Relaxed structures: Sc3TaO7

Biaxial strain was applied to Sc3TaO7 in the (010) plane. Positive strain is tensile. Indices refer to the conventional cell of the ordered crystal (C2221). The atoms and the rest of the lattice relaxed, so that the only stress is the imposed one.

Sc3TaO7 (C2221), -0.8% biaxial strain in the (010) plane, relaxed in PBEsol (VASP):
{"group": "C222_1", "cell": {"a": 7.147, "b": 10.035, "c": 7.008}, "sites": [["O", "4b", 0, 0.086, 0.75], ["O", "4b", 0, 0.356, 0.75], ["O", "4b", 0, 0.374, 0.25], ["O", "8c", 0.1821, 0.1329, 0.4412], ["O", "8c", 0.2164, 0.1252, 0.0259], ["Sc", "4a", 0.0439, 0.5, 0.5], ["Sc", "8c", 0.23, 0.234, 0.7379], ["Ta", "4a", 0.0025, 0, 0.5]]}

Sc3TaO7 (C2221), +0.8% biaxial strain in the (010) plane, relaxed in PBEsol (VASP):
{"group": "C222_1", "cell": {"a": 7.262, "b": 9.947, "c": 7.121}, "sites": [["O", "4b", 0, 0.0838, 0.75], ["O", "4b", 0, 0.3551, 0.75], ["O", "4b", 0, 0.3742, 0.25], ["O", "8c", 0.1789, 0.1335, 0.4402], ["O", "8c", 0.216, 0.1258, 0.0256], ["Sc", "4a", 0.0481, 0.5, 0.5], ["Sc", "8c", 0.2297, 0.2346, 0.7391], ["Ta", "4a", 0.0023, 0, 0.5]]}

Sc3TaO7 (C2221), +1.6% biaxial strain in the (010) plane, relaxed in PBEsol (VASP):
{"group": "C222_1", "cell": {"a": 7.32, "b": 9.904, "c": 7.178}, "sites": [["O", "4b", 0, 0.0827, 0.75], ["O", "4b", 0, 0.3546, 0.75], ["O", "4b", 0, 0.3744, 0.25], ["O", "8c", 0.1773, 0.1337, 0.4396], ["O", "8c", 0.2158, 0.1261, 0.0256], ["Sc", "4a", 0.05, 0.5, 0.5], ["Sc", "8c", 0.2296, 0.235, 0.7398], ["Ta", "4a", 0.0021, 0, 0.5]]}

Sc3TaO7 (C2221), +1.6% biaxial strain in the (010) plane, other dimensions held, relaxed in PBEsol (VASP):
{"group": "C222_1", "cell": {"a": 7.32, "b": 9.99, "c": 7.178}, "sites": [["O", "4b", 0, 0.0824, 0.75], ["O", "4b", 0, 0.3535, 0.75], ["O", "4b", 0, 0.3758, 0.25], ["O", "8c", 0.1763, 0.1338, 0.4395], ["O", "8c", 0.2156, 0.1256, 0.0259], ["Sc", "4a", 0.0512, 0.5, 0.5], ["Sc", "8c", 0.2295, 0.2354, 0.7399], ["Ta", "4a", 0.0025, 0, 0.5]]}
